Crystal record: FeCo3S4 (I-42m)

FeCo3S4 was built from FeS (Cmce) by replacing 75% of the Fe by Co in an ordered pattern.

Method
Our DFT code relaxed the cell in r2SCAN+D3(BJ), with our DFT code's soft PAW datasets, plane waves to 500 eV, Gaussian smearing of 0.1 eV. That geometry also served for PBEsol+SOC (VASP). A copy was also relaxed with rVV10 (our DFT code).

Computing times, on virtual CPUs of a shared AMD EPYC server
Method | k-points | One run
r2SCAN+D3(BJ) (our DFT code) | 9×9×9 | 1.7 min on 2 CPUs
rVV10 (our DFT code) | 9×9×9 | 1.9 min on 1 CPU
PBEsol+SOC (VASP) | 9×9×9 | not given
PBEsol+DMFT (w2dynamics) | 8×8×8 | not given
One run is the wall time to compute the 8-atom cell from scratch, at fixed geometry with those k-points, plus any analysis of its bands, orbitals and charges, which differs between methods. DMFT's k-points and times are for primitive cells, which can have fewer atoms, and one run covers its bands and all the iterations of its loop.

r2SCAN+D3(BJ) tends to overstate a metal's moments. The formation energy's elemental references include the S8 molecule. Bulk FeCo3S4 was computed with parallel spins. At its relaxed geometry under rVV10, one antiparallel start ends within 15 meV per magnetic atom, so the true order is left open. That test may not hold for r2SCAN+D3(BJ), which finds much larger moments.

Structure
data_FeCo3S4
_symmetry_space_group_name_H-M 'I-42m'
_symmetry_Int_Tables_number 121
_cell_length_a 5.175
_cell_length_b 5.175
_cell_length_c 10.117
_cell_angle_alpha 90
_cell_angle_beta 90
_cell_angle_gamma 90
loop_
_atom_site_label
_atom_site_fract_x
_atom_site_fract_y
_atom_site_fract_z
S1 0.2482 0.2482 0.3741
Co1 0 0.5 0
Co2 0 0 0
Fe1 0 0 0.5

Properties
Formation energy (eV/atom): rVV10 gives −0.513
Spin moment per atom (μB): rVV10 gives 0.09, PBEsol+SOC gives 0.00
Volume per atom (Å³): rVV10 gives 16.16
Bulk modulus (GPa): rVV10 gives 50

The hybrid HSE06+D3(BJ) in our DFT code has no result, as its electronic state failed the program's own checks. The hybrid HSE06+D3(BJ) in the program VASP has no result, as it failed a test of convergence. Dynamical mean-field theory (PBEsol+DMFT in w2dynamics; U = 7.3 eV and J = 0.88 eV on Co d; U = 6.6 eV and J = 0.82 eV on Fe d; a static U of 3 eV on S p) describes the paramagnet at 600 K. Such results depend on U and J, and some true Mott insulators stay metals. The paramagnet is a Fermi liquid. It has a mass enhancement of 1.5 and no large unscreened d moment.

Stability
At 0 K, r2SCAN+D3(BJ) finds no imaginary vibration at the zone centre.